Relaxed structures: MoWO6

A uniaxial stress strained MoWO6 along [110]. Positive strain is tensile. The atoms and the rest of the lattice relaxed, so that the only stress is the imposed one.

MoWO6 (P4mm), -0.8% uniaxial strain along [110], relaxed in r2SCAN (VASP):
{"group": "Cmm2", "cell": {"a": 7.431, "b": 7.484, "c": 4.032}, "sites": [["Mo", "2a", 0, 0, 0.0814], ["O", "2a", 0, 0, 0.5044], ["O", "2b", 0, 0.5, 0.4903], ["O", "4d", 0.2486, 0, 0], ["O", "4e", 0, 0.2499, 0.9999], ["W", "2b", 0, 0.5, 0.9242]]}

MoWO6 (P4mm), -0.8% uniaxial strain along [110], relaxed in PBEsol (VASP):
{"group": "Cmm2", "cell": {"a": 7.441, "b": 7.498, "c": 3.981}, "sites": [["Mo", "2a", 0, 0, 0.077], ["O", "2a", 0, 0, 0.5079], ["O", "2b", 0, 0.5, 0.4866], ["O", "4d", 0.2475, 0, 0.0003], ["O", "4e", 0, 0.2506, 0.9992], ["W", "2b", 0, 0.5, 0.9297]]}

MoWO6 (P4mm), -1.6% uniaxial strain along [110], relaxed in r2SCAN (VASP):
{"group": "Cmm2", "cell": {"a": 7.371, "b": 7.476, "c": 4.056}, "sites": [["Mo", "2a", 0, 0, 0.0853], ["O", "2a", 0, 0, 0.5054], ["O", "2b", 0, 0.5, 0.4894], ["O", "4d", 0.2482, 0, 0], ["O", "4e", 0, 0.2502, 0.9999], ["W", "2b", 0, 0.5, 0.92]]}

MoWO6 (P4mm), -1.6% uniaxial strain along [110], relaxed in PBEsol (VASP):
{"group": "Cmm2", "cell": {"a": 7.381, "b": 7.49, "c": 4.001}, "sites": [["Mo", "2a", 0, 0, 0.0809], ["O", "2a", 0, 0, 0.5091], ["O", "2b", 0, 0.5, 0.4855], ["O", "4d", 0.2474, 0, 0.0003], ["O", "4e", 0, 0.2507, 0.9992], ["W", "2b", 0, 0.5, 0.9254]]}

MoWO6 (P4mm), -2.4% uniaxial strain along [110], relaxed in r2SCAN (VASP):
{"group": "Cmm2", "cell": {"a": 7.311, "b": 7.466, "c": 4.084}, "sites": [["Mo", "2a", 0, 0, 0.0894], ["O", "2a", 0, 0, 0.5062], ["O", "2b", 0, 0.5, 0.4887], ["O", "4d", 0.2479, 0, 0.0001], ["O", "4e", 0, 0.2504, 0.9999], ["W", "2b", 0, 0.5, 0.9157]]}

MoWO6 (P4mm), -2.4% uniaxial strain along [110], relaxed in PBEsol (VASP):
{"group": "Cmm2", "cell": {"a": 7.321, "b": 7.48, "c": 4.024}, "sites": [["Mo", "2a", 0, 0, 0.0853], ["O", "2a", 0, 0, 0.5104], ["O", "2b", 0, 0.5, 0.4844], ["O", "4d", 0.2473, 0, 0.0005], ["O", "4e", 0, 0.2509, 0.9991], ["W", "2b", 0, 0.5, 0.9208]]}

MoWO6 (P4mm), -2.4% uniaxial strain along [110], other dimensions held, relaxed in r2SCAN (VASP):
{"group": "Cmm2", "cell": {"a": 7.311, "b": 7.491, "c": 4.014}, "sites": [["Mo", "2a", 0, 0, 0.0862], ["O", "2a", 0, 0, 0.5108], ["O", "2b", 0, 0.5, 0.4842], ["O", "4d", 0.2479, 0, 0.9998], ["O", "4e", 0, 0.2504, 0.9997], ["W", "2b", 0, 0.5, 0.9198]]}

MoWO6 (P4mm), -2.4% uniaxial strain along [110], other dimensions held, relaxed in PBEsol (VASP):
{"group": "Cmm2", "cell": {"a": 7.321, "b": 7.501, "c": 3.964}, "sites": [["Mo", "2a", 0, 0, 0.082], ["O", "2a", 0, 0, 0.5142], ["O", "2b", 0, 0.5, 0.4807], ["O", "4d", 0.2473, 0, 0.9999], ["O", "4e", 0, 0.2508, 0.9991], ["W", "2b", 0, 0.5, 0.925]]}
